Relaxed structures: Sn3Ge5

In Sn3Ge5, every Sn atom was replaced by Si or Pb. Each began in the structure of Sn3Ge5, and the atoms and the lattice relaxed within its symmetry.

Sn3Ge5 (Pm), relaxed in MS2 (VASP):
{"group": "Pm", "cell": {"a": 7.369, "b": 4.242, "c": 7.426, "beta": 109.45}, "sites": [["Ge", "1a", 0.3704, 0, 0.1111], ["Ge", "1a", 0.8811, 0, 0.6412], ["Ge", "1a", 0.9981, 0, 0.9996], ["Ge", "1b", 0.5048, 0.5, 0.0124], ["Ge", "1b", 0.8704, 0.5, 0.1131], ["Sn", "1a", 0.5085, 0, 0.4874], ["Sn", "1b", 0.3798, 0.5, 0.6408], ["Sn", "1b", 0.9869, 0.5, 0.4942]]}

Si3Ge5 (Pm), relaxed in r2SCAN (VASP):
{"group": "Pm", "cell": {"a": 6.83, "b": 3.945, "c": 6.832, "beta": 109.46}, "sites": [["Ge", "1a", 0.0001, 0, 0.9998], ["Ge", "1a", 0.3767, 0, 0.1296], ["Ge", "1a", 0.8734, 0, 0.6204], ["Ge", "1b", 0.4985, 0.5, 0.9955], ["Ge", "1b", 0.8766, 0.5, 0.1297], ["Si", "1a", 0.4972, 0, 0.5027], ["Si", "1b", 0.004, 0.5, 0.5016], ["Si", "1b", 0.3734, 0.5, 0.6206]]}

Si3Ge5 (Pm), relaxed in PBEsol (GPAW):
{"group": "Pm", "cell": {"a": 6.841, "b": 3.951, "c": 6.846, "beta": 109.45}, "sites": [["Ge", "1a", 0, 0, 0.9997], ["Ge", "1a", 0.3767, 0, 0.1297], ["Ge", "1a", 0.8735, 0, 0.6204], ["Ge", "1b", 0.4983, 0.5, 0.9954], ["Ge", "1b", 0.8765, 0.5, 0.1297], ["Si", "1a", 0.4971, 0, 0.503], ["Si", "1b", 0.0045, 0.5, 0.5017], ["Si", "1b", 0.3734, 0.5, 0.6204]]}

Si3Ge5 (Pm), relaxed in MS2 (VASP):
{"group": "Pm", "cell": {"a": 6.836, "b": 3.947, "c": 6.844, "beta": 109.44}, "sites": [["Ge", "1a", 0.0001, 0, 0.9996], ["Ge", "1a", 0.3769, 0, 0.13], ["Ge", "1a", 0.8733, 0, 0.6202], ["Ge", "1b", 0.4982, 0.5, 0.995], ["Ge", "1b", 0.8767, 0.5, 0.1301], ["Si", "1a", 0.4967, 0, 0.5032], ["Si", "1b", 0.005, 0.5, 0.5021], ["Si", "1b", 0.3732, 0.5, 0.6199]]}

Pb3Ge5 (Pm), relaxed in r2SCAN (VASP):
{"group": "Pm", "cell": {"a": 7.084, "b": 4.057, "c": 8.032, "beta": 100.19}, "sites": [["Ge", "1a", 0.0139, 0, 0.9924], ["Ge", "1a", 0.044, 0, 0.6827], ["Ge", "1a", 0.3633, 0, 0.1191], ["Ge", "1b", 0.512, 0.5, 0.0173], ["Ge", "1b", 0.8677, 0.5, 0.0946], ["Pb", "1a", 0.5094, 0, 0.4597], ["Pb", "1b", 0.331, 0.5, 0.6839], ["Pb", "1b", 0.8586, 0.5, 0.4504]]}

Pb3Ge5 (Pm), relaxed in PBEsol (GPAW):
{"group": "Pm", "cell": {"a": 7.06, "b": 4.045, "c": 7.977, "beta": 100.65}, "sites": [["Ge", "1a", 0.014, 0, 0.9917], ["Ge", "1a", 0.0419, 0, 0.6795], ["Ge", "1a", 0.3639, 0, 0.1226], ["Ge", "1b", 0.5102, 0.5, 0.0179], ["Ge", "1b", 0.8671, 0.5, 0.0937], ["Pb", "1a", 0.5144, 0, 0.4651], ["Pb", "1b", 0.33, 0.5, 0.6823], ["Pb", "1b", 0.8584, 0.5, 0.4472]]}

Pb3Ge5 (Pm), relaxed in MS2 (VASP):
{"group": "Pm", "cell": {"a": 7.062, "b": 4.045, "c": 7.973, "beta": 100.48}, "sites": [["Ge", "1a", 0.0149, 0, 0.9925], ["Ge", "1a", 0.0412, 0, 0.6799], ["Ge", "1a", 0.3647, 0, 0.1213], ["Ge", "1b", 0.5116, 0.5, 0.017], ["Ge", "1b", 0.8678, 0.5, 0.0945], ["Pb", "1a", 0.5134, 0, 0.4649], ["Pb", "1b", 0.3299, 0.5, 0.6813], ["Pb", "1b", 0.8566, 0.5, 0.4485]]}

Pb3Ge5 (Pm), held on the lattice of Sn3Ge5, relaxed in r2SCAN (VASP):
{"group": "Pm", "cell": {"a": 7.388, "b": 4.254, "c": 7.426, "beta": 109.5}, "sites": [["Ge", "1a", 0.353, 0, 0.037], ["Ge", "1a", 0.831, 0, 0.5542], ["Ge", "1a", 0.9858, 0, 0.9123], ["Ge", "1b", 0.5751, 0.5, 0.2622], ["Ge", "1b", 0.8667, 0.5, 0.0234], ["Pb", "1a", 0.411, 0, 0.4526], ["Pb", "1b", 0.0145, 0.5, 0.4305], ["Pb", "1b", 0.4628, 0.5, 0.8277]]}

Pb3Ge5 (Pm), held on the lattice of Sn3Ge5, relaxed in PBEsol (GPAW):
{"group": "Pm", "cell": {"a": 7.362, "b": 4.24, "c": 7.419, "beta": 109.5}, "sites": [["Ge", "1a", 0.3455, 0, 0.0421], ["Ge", "1a", 0.8345, 0, 0.5433], ["Ge", "1a", 0.9765, 0, 0.9066], ["Ge", "1b", 0.59, 0.5, 0.2693], ["Ge", "1b", 0.8567, 0.5, 0.0219], ["Pb", "1a", 0.4146, 0, 0.4588], ["Pb", "1b", 0.0325, 0.5, 0.4279], ["Pb", "1b", 0.4497, 0.5, 0.8303]]}

Pb3Ge5 (Pm), held on the lattice of Sn3Ge5, relaxed in MS2 (VASP):
{"group": "Pm", "cell": {"a": 7.369, "b": 4.242, "c": 7.426, "beta": 109.45}, "sites": [["Ge", "1a", 0.3465, 0, 0.0409], ["Ge", "1a", 0.8321, 0, 0.5443], ["Ge", "1a", 0.9769, 0, 0.9078], ["Ge", "1b", 0.5898, 0.5, 0.267], ["Ge", "1b", 0.8581, 0.5, 0.0247], ["Pb", "1a", 0.4113, 0, 0.4573], ["Pb", "1b", 0.034, 0.5, 0.4314], ["Pb", "1b", 0.4513, 0.5, 0.8267]]}
